Relaxed structures: In2GaAlO6

Biaxial strain was applied to In2GaAlO6 in the (11-20) plane. Positive strain is tensile. The atoms and the rest of the lattice relaxed, so that the only stress is the imposed one.

In2GaAlO6 (R3), -0.75% biaxial strain in the (11-20) plane, relaxed in PBEsol (VASP):
10
Lattice="3.8969 -2.6935 2.6191 0.3202 -5.3872 -0.0001 3.8969 -2.6936 -2.6193" pbc="T T T"
O 4.914 -6.042 -1.691
O 1.977 -5.488 -1.044
O 4.751 -3.398 -0.99
In 7.025 -9.336 -0.006
Ga 5.246 -6.958 -0.002
In 2.988 -3.974 0.006
Al 1.213 -1.605 0.001
O 3.412 -7.169 0.591
O 5.719 -5.436 1.103
O 3.326 -4.464 2.031

In2GaAlO6 (R3), +0.75% biaxial strain in the (11-20) plane, relaxed in PBEsol (VASP):
10
Lattice="3.9557 -2.7341 2.59 0.325 -5.4686 -0.0004 3.9559 -2.7345 -2.5906" pbc="T T T"
O 4.989 -6.14 -1.674
O 2.014 -5.57 -1.027
O 4.824 -3.456 -0.976
In 7.124 -9.452 0.004
Ga 5.316 -7.069 0.002
In 3.027 -4.012 -0.006
Al 1.226 -1.635 -0.001
O 3.466 -7.29 0.586
O 5.813 -5.518 1.082
O 3.385 -4.546 2.004

In2GaAlO6 (R3), +1.5% biaxial strain in the (11-20) plane, relaxed in PBEsol (VASP):
10
Lattice="3.985 -2.754 2.5748 0.3275 -5.5093 -0.0015 3.9855 -2.7553 -2.577" pbc="T T T"
O 5.026 -6.189 -1.666
O 2.032 -5.61 -1.021
O 4.86 -3.486 -0.97
In 7.174 -9.51 0.007
Ga 5.35 -7.124 0.003
In 3.047 -4.031 -0.012
Al 1.232 -1.65 -0.003
O 3.493 -7.35 0.582
O 5.86 -5.558 1.071
O 3.416 -4.586 1.99

In2GaAlO6 (R3), +1.5% biaxial strain in the (11-20) plane, other dimensions held, relaxed in PBEsol (VASP):
10
Lattice="3.9853 -2.7546 2.6047 0.3275 -5.5093 0 3.9853 -2.7546 -2.6047" pbc="T T T"
O 5.025 -6.193 -1.685
O 2.037 -5.612 -1.031
O 4.859 -3.49 -0.978
In 7.169 -9.51 0.005
Ga 5.351 -7.116 0.003
In 3.043 -4.033 -0.006
Al 1.233 -1.645 -0.001
O 3.494 -7.349 0.596
O 5.865 -5.559 1.088
O 3.415 -4.586 2.009
